Relaxed structures: BiSbSeTe2

In a sheet of BiSbSeTe2, one Se atom in 4 was replaced by P, Cl or As. All runs used one cell of 20 atoms, in which the atoms and the in-plane lattice relaxed.

P substituting for Se in a sheet of BiSbSeTe2, 1 in 4, relaxed in PBE (VASP):
20
Lattice="0 -8.4801 0 7.4297 4.2401 0 0 0 20.1564" pbc="T T F"
Te 6.251 -2.083 6.527
Te 2.391 0 6.459
Te 6.251 2.083 6.527
Te 2.409 -4.24 6.564
Sb 0.001 0 8.195
Bi 3.705 -2.099 8.273
Bi 3.705 2.099 8.273
Sb 7.311 0 8.415
Se 1.212 -6.354 10.062
Se 4.979 -4.24 10.087
Se 1.212 -2.127 10.062
P 5.094 0 10.151
Sb 6.145 -2.016 11.815
Sb 6.145 2.016 11.815
Bi 2.514 -4.24 11.904
Bi 2.498 0 11.903
Te 7.393 -4.24 13.576
Te 7.368 0 13.626
Te 3.831 -2.108 13.665
Te 3.831 2.108 13.665

Cl substituting for Se in a sheet of BiSbSeTe2, 1 in 4, spin-polarized, relaxed in PBE (VASP):
20
Lattice="0 -8.7387 0 7.4751 4.3694 0 0 0 20.1564" pbc="T T F"
Te 2.475 -4.369 6.537
Te 6.332 -2.193 6.533
Te 2.452 0 6.531
Te 6.332 2.193 6.533
Sb 0.053 -4.369 8.161
Sb 0.036 0 8.22
Bi 3.728 -6.518 8.273
Bi 3.728 -2.221 8.273
Se 1.26 -6.56 10.051
Se 4.982 -4.369 10.094
Se 1.26 -2.179 10.051
Cl 4.951 0 10.083
Bi 2.494 -4.369 11.817
Bi 2.43 0 11.897
Sb 6.217 -2.207 12.007
Sb 6.217 2.207 12.007
Te 7.397 -4.369 13.617
Te 3.777 -2.19 13.633
Te 7.388 0 13.615
Te 3.777 2.19 13.633

As substituting for Se in a sheet of BiSbSeTe2, 1 in 4, spin-polarized, relaxed in PBE (VASP):
20
Lattice="0 -8.5148 0 7.4287 4.2574 0 0 0 20.1564" pbc="T T F"
Te 2.4 -4.257 6.515
Te 6.26 -2.106 6.509
Te 2.398 0 6.46
Te 6.26 2.106 6.509
Sb 0.012 0 8.2
Bi 3.709 -2.109 8.264
Sb 7.373 0 8.33
Bi 3.709 2.109 8.264
Se 1.219 -6.382 10.058
Se 4.978 -4.257 10.098
Se 1.219 -2.133 10.058
As 5.032 0 10.129
Bi 2.503 -4.257 11.892
Sb 6.15 -2.07 11.875
Bi 2.507 0 11.905
Sb 6.15 2.07 11.875
Te 7.374 -4.257 13.628
Te 7.364 0 13.64
Te 3.808 -2.128 13.679
Te 3.808 2.128 13.679
